Relaxed structures: BaPd3Ga2

In BaPd3Ga2, one Ga atom in 12 was replaced by Al, Si or Cd. All runs used one cell of 36 atoms, in which the atoms and the lattice relaxed.

Al substituting for Ga in BaPd3Ga2 (P6/mmm), 1 in 12, relaxed in r2SCAN:
{"group": "R32", "cell": {"a": 10.071, "c": 23.677}, "sites": [["Al", "3b", 0, 0, 0.5], ["Ba", "9d", 0, 0.3336, 0], ["Ba", "9e", 0, 0.3373, 0.5], ["Ga", "3a", 0, 0, 0], ["Ga", "6c", 0, 0, 0.1668], ["Ga", "6c", 0, 0, 0.333], ["Ga", "9d", 0, 0.6672, 0], ["Ga", "9e", 0, 0.6706, 0.5], ["Pd", "18f", 0.0002, 0.8346, 0.5832], ["Pd", "18f", 0.0007, 0.8332, 0.25], ["Pd", "18f", 0.0008, 0.8336, 0.0835]]}

Al substituting for Ga in BaPd3Ga2 (P6/mmm), 1 in 12, relaxed in PBEsol:
{"group": "R32", "cell": {"a": 9.937, "c": 23.639}, "sites": [["Al", "3a", 0, 0, 0], ["Ba", "9d", 0, 0.3369, 0], ["Ba", "9e", 0, 0.3336, 0.5], ["Ga", "3b", 0, 0, 0.5], ["Ga", "6c", 0, 0, 0.1669], ["Ga", "6c", 0, 0, 0.3332], ["Ga", "9d", 0, 0.6701, 0], ["Ga", "9e", 0, 0.6672, 0.5], ["Pd", "18f", 0.0002, 0.8344, 0.0833], ["Pd", "18f", 0.0005, 0.8332, 0.75], ["Pd", "18f", 0.0007, 0.8336, 0.5835]]}

Al substituting for Ga in BaPd3Ga2 (P6/mmm), 1 in 12, relaxed in HSE06:
{"group": "R32", "cell": {"a": 10.089, "c": 23.712}, "sites": [["Al", "3a", 0, 0, 0], ["Ba", "9d", 0, 0.3366, 0], ["Ba", "9e", 0, 0.3335, 0.5], ["Ga", "3b", 0, 0, 0.5], ["Ga", "6c", 0, 0, 0.1667], ["Ga", "6c", 0, 0, 0.3332], ["Ga", "9d", 0, 0.6694, 0], ["Ga", "9e", 0, 0.6668, 0.5], ["Pd", "18f", 0.0001, 0.8346, 0.0829], ["Pd", "18f", 0.0006, 0.8333, 0.7501], ["Pd", "18f", 0.0006, 0.8335, 0.5834]]}

Si substituting for Ga in BaPd3Ga2 (P6/mmm), 1 in 12, relaxed in r2SCAN:
{"group": "R32", "cell": {"a": 10.103, "c": 23.491}, "sites": [["Ba", "9d", 0, 0.3326, 0], ["Ba", "9e", 0, 0.3317, 0.5], ["Ga", "3b", 0, 0, 0.5], ["Ga", "6c", 0, 0, 0.1651], ["Ga", "6c", 0, 0, 0.334], ["Ga", "9d", 0, 0.6597, 0], ["Ga", "9e", 0, 0.6626, 0.5], ["Pd", "18f", 0.0005, 0.8328, 0.4176], ["Pd", "18f", 0.0008, 0.8346, 0.7505], ["Pd", "18f", 0.0012, 0.8358, 0.9209], ["Si", "3a", 0, 0, 0]]}

Si substituting for Ga in BaPd3Ga2 (P6/mmm), 1 in 12, relaxed in PBEsol:
{"group": "R32", "cell": {"a": 9.952, "c": 23.513}, "sites": [["Ba", "9d", 0, 0.3318, 0], ["Ba", "9e", 0, 0.3326, 0.5], ["Ga", "3a", 0, 0, 0], ["Ga", "6c", 0, 0, 0.1661], ["Ga", "6c", 0, 0, 0.3347], ["Ga", "9d", 0, 0.6629, 0], ["Ga", "9e", 0, 0.6604, 0.5], ["Pd", "18f", 0.0001, 0.8327, 0.9175], ["Pd", "18f", 0.0009, 0.8345, 0.2504], ["Pd", "18f", 0.001, 0.8356, 0.4204], ["Si", "3b", 0, 0, 0.5]]}

Si substituting for Ga in BaPd3Ga2 (P6/mmm), 1 in 12, relaxed in HSE06:
{"group": "R32", "cell": {"a": 10.126, "c": 23.511}, "sites": [["Ba", "9d", 0, 0.3312, 0], ["Ba", "9e", 0, 0.3317, 0.5], ["Ga", "3a", 0, 0, 0], ["Ga", "6c", 0, 0, 0.1659], ["Ga", "6c", 0, 0, 0.3352], ["Ga", "9d", 0, 0.6618, 0], ["Ga", "9e", 0, 0.6585, 0.5], ["Pd", "18f", 0.0006, 0.8347, 0.2506], ["Pd", "18f", 0.0009, 0.833, 0.9179], ["Pd", "18f", 0.0015, 0.836, 0.4216], ["Si", "3b", 0, 0, 0.5]]}

Cd substituting for Ga in BaPd3Ga2 (P6/mmm), 1 in 12, relaxed in r2SCAN:
{"group": "R32", "cell": {"a": 10.086, "c": 23.835}, "sites": [["Ba", "9d", 0, 0.3364, 0], ["Ba", "9e", 0, 0.3364, 0.5], ["Cd", "3a", 0, 0, 0], ["Ga", "3b", 0, 0, 0.5], ["Ga", "6c", 0, 0, 0.1678], ["Ga", "6c", 0, 0, 0.3323], ["Ga", "9d", 0, 0.6726, 0], ["Ga", "9e", 0, 0.674, 0.5], ["Pd", "18f", 0.0005, 0.8349, 0.4154], ["Pd", "18f", 0.0016, 0.83, 0.088], ["Pd", "18f", 0.0019, 0.8338, 0.2502]]}

Cd substituting for Ga in BaPd3Ga2 (P6/mmm), 1 in 12, relaxed in PBEsol:
{"group": "R32", "cell": {"a": 9.952, "c": 23.787}, "sites": [["Ba", "9d", 0, 0.3366, 0], ["Ba", "9e", 0, 0.3364, 0.5], ["Cd", "3a", 0, 0, 0], ["Ga", "3b", 0, 0, 0.5], ["Ga", "6c", 0, 0, 0.168], ["Ga", "6c", 0, 0, 0.3324], ["Ga", "9d", 0, 0.673, 0], ["Ga", "9e", 0, 0.6737, 0.5], ["Pd", "18f", 0.0005, 0.8347, 0.4155], ["Pd", "18f", 0.0015, 0.8305, 0.0879], ["Pd", "18f", 0.0018, 0.8336, 0.2502]]}

Cd substituting for Ga in BaPd3Ga2 (P6/mmm), 1 in 12, relaxed in HSE06:
{"group": "R32", "cell": {"a": 10.109, "c": 23.869}, "sites": [["Ba", "9d", 0, 0.337, 0], ["Ba", "9e", 0, 0.3369, 0.5], ["Cd", "3b", 0, 0, 0.5], ["Ga", "3a", 0, 0, 0], ["Ga", "6c", 0, 0, 0.1678], ["Ga", "6c", 0, 0, 0.3321], ["Ga", "9d", 0, 0.6746, 0], ["Ga", "9e", 0, 0.6727, 0.5], ["Pd", "18f", 0.0005, 0.8349, 0.9153], ["Pd", "18f", 0.0018, 0.83, 0.5882], ["Pd", "18f", 0.002, 0.8338, 0.7501]]}
